Magnetic moments of Ag6FeO4 (P63mc)

The starting structure is that of Na6MnO4 (P63mc), with Mn replaced by Fe, and Na replaced by Ag.

VASP relaxed the atoms and the lattice in PBE+U, with PBE PAW potentials (O, Fe_pv, Ag), a 520 eV cutoff, Gaussian smearing of 0.05 eV, U = 5.3 eV on Fe d and 3×3×4 k-points along the computed cell's own vectors. r2SCAN was run once at that geometry, with no U, from the same starting spins. The spins are collinear and spin–orbit coupling is left out, so no moment has an orbital part. An atom's moment is the part within a sphere round it, so the atoms' moments needn't add up to the cell's. In a test, such moments on V to Ni lay typically 0.2 to 0.4 μB from measured ordered moments. In a test, a search of spin orders like the one below ended with antiparallel spins for three in four known antiferromagnets, and with parallel ones for seven in eight ferromagnets.

Computing times, on virtual CPUs of a shared Intel Xeon server
Method | k-points | Work | Runs | Total CPU time
PBE+U (VASP) | 3×3×4 | 1 cell of 22 atoms, relaxed | 7 | 99 min
r2SCAN (VASP) | 3×3×4 | 1 cell of 22 atoms, fixed geometry | 1 | 42 min
A total includes any relaxation, mostly from another method's geometry, and further runs for band edges, spin states, other properties or references, whose cells and meshes can differ.

A machine-learned potential finds that the relaxed structure, once disturbed, distorts and gains about 102 meV per atom or more. The atoms moved far, or the cell changed much in shape, as it relaxed. So its bonds may not be those of the starting structure. In a metal, r2SCAN tends to overstate moments. The PBE+U formation energy is against the pure elements, each relaxed by the same method but with no U on Fe. It includes the fitted corrections of Wang et al. (2021) that the Materials Project uses: −0.687 eV for each O and −2.256 eV for each Fe. In a test on known compounds, such values lay typically 0.05 eV per atom from measured enthalpies, and over 0.18 in one case of ten. It doesn't show whether the crystal is stable against other compounds.

The crystal is hexagonal (P63mc). Its 22-atom cell in fractional coordinates:
a, b, c = 8.551, 8.551, 5.299 Å; α, β, γ = 90°, 90°, 120°
O 0.6667 0.3333 0.8418
O 0.3333 0.6667 0.3418
O 0.2107 0.7893 0.8137
O 0.4214 0.2107 0.3137
O 0.7893 0.5786 0.3137
O 0.2107 0.4214 0.8137
O 0.5786 0.7893 0.8137
O 0.7893 0.2107 0.3137
Fe 0.6667 0.3333 0.2027
Fe 0.3333 0.6667 0.7027
Ag 0.5284 0.0568 0.7018
Ag 0.4716 0.5284 0.2018
Ag 0.9432 0.4716 0.7018
Ag 0.5284 0.4716 0.7018
Ag 0.0568 0.5284 0.2018
Ag 0.4716 0.9432 0.2018
Ag 0.1091 0.8909 0.5007
Ag 0.2182 0.1091 0.0007
Ag 0.8909 0.7818 0.0007
Ag 0.8909 0.1091 0.0007
Ag 0.7818 0.8909 0.5007
Ag 0.1091 0.2182 0.5007

Spin moments in μB, in the same order of atoms:
PBE+U: 0.09 −0.09 −0.10 0.10 0.10 −0.10 −0.10 0.10 4.12 −4.12 0.00 0.00 0.00 0.00 0.00 0.00 0.00 0.00 0.00 0.00 0.00 0.00
r2SCAN: 0.13 −0.13 −0.14 0.14 0.14 −0.14 −0.14 0.14 3.85 −3.85 0.00 0.00 0.00 0.00 0.00 0.00 −0.01 0.01 0.01 0.01 −0.01 −0.01

Net spin moment of the 22-atom cell: PBE+U gives 0.00 μB, r2SCAN gives 0.00 μB
Formation energy: PBE+U gives −0.419 eV/atom
Volume: PBE+U gives 15.25 Å³ per atom

In PBE+U the state given has antiparallel spins that cancel, and no gap or one of under 0.1 eV. Its spins started with sizes of 5 μB on Fe. The crystal was first relaxed from a start with parallel spins, and one other pattern of signs was then tried at that geometry. That lay 8 meV per atom of Fe below the first state, so it was relaxed in its turn and is the one given. The first had parallel spins, with a net moment of 9.61 μB for this cell. So small a difference leaves the true order open. The relaxation kept the symmetry of the atoms and their starting spins. Any distortions of under 0.02 Å were then averaged out.